Crystal record: Rh3P3I4Cl2 (Cm)

This crystal was built from RhPCl2 (P3m1) by replacing 66.7% of the Cl by I in an ordered pattern.

Method
Our DFT code relaxed the cell in r2SCAN+D3(BJ), with our DFT code's soft PAW datasets, plane waves to 500 eV, Gaussian smearing of 0.02 eV. A copy was also relaxed with the hybrid HSE06+D3(BJ) (VASP).

Computing times, on virtual CPUs of a shared AMD EPYC server
Method | k-points | One run
r2SCAN+D3(BJ) (our DFT code) | 5×5×3 | 2.5 min on 1 CPU
r2SCAN+D3(BJ) (VASP) | 5×5×3 | not given
r2SCAN+rVV10 (VASP) | 5×5×3 | not given
M08-HX (VASP) | 3×3×2 | not given
HSE06+D3(BJ) (VASP) | 3×3×2 | not given
One run is the wall time to compute the 12-atom cell from scratch, at fixed geometry with those k-points, plus any analysis of its bands, orbitals and charges, which differs between methods. Semilocal runs correct the energies, forces and stresses of HSE06+D3(BJ) (VASP) for a coarse k-mesh, and a single run's time leaves them out.

Spin-orbit coupling is left out of the properties listed below, though the crystal holds I. The formation energy's elemental references include the I2 molecule and orthorhombic P. HSE06+D3(BJ) (VASP): In tests on layered crystals, this functional made a layer's own lattice about 1% too small, and put the layers about 3% too close. The HSE06+D3(BJ) k-mesh is coarse, which can put its gap about 0.1 eV off.

Structure
The crystal is monoclinic (Cm). Its primitive cell in extended XYZ format, in Å:
12
Lattice="0.0068 6.3023 -0.0861 -5.4546 -3.1571 -0.0861 0.1867 -0.1078 8.435" pbc="T T T"
P 0.011 2.08 0.998
P -3.609 2.1 0.912
P -1.824 -1.049 0.963
I -0.047 2.135 3.402
I -3.686 2.122 3.316
I -3.363 4.058 6.475
I -1.562 0.887 6.561
Cl -1.876 -1.019 2.989
Cl -5.195 0.897 6.811
Rh -5.415 3.116 -0.151
Rh -3.615 -0.015 -0.065
Rh -1.772 3.136 -0.065

Stability
At 0 K, r2SCAN+D3(BJ) finds no imaginary vibration at the zone centre, though the machine-learned potential MACE-MPA-0+D3(BJ) finds almost no stiffness against one strain. Its r2SCAN+D3(BJ) energy of mixing from RhPCl2 and RhPI2 in the P3m1 structure is −4 meV/atom.

Properties
Property | r2SCAN+D3(BJ) | HSE06+D3(BJ)
Band gap (eV) | 0.50 | 1.07
Formation energy (eV/atom) | −0.661 | −0.744
Volume per atom (Å³) | 24.13 | 22.92
Harmonic-mean electron mass (m_e) | 0.390 | n/a

In r2SCAN+D3(BJ) the gap is indirect; the valence edge is mainly I p; the conduction edge is mainly Rh d. M08-HX typically makes a semiconductor's gap 2.1 eV too wide. The hybrid M08-HX in the program VASP disagrees on the band gap, giving 3.51 eV. Local-orbital LDA in the program SIESTA disagrees on the band gap, giving 0.00 eV.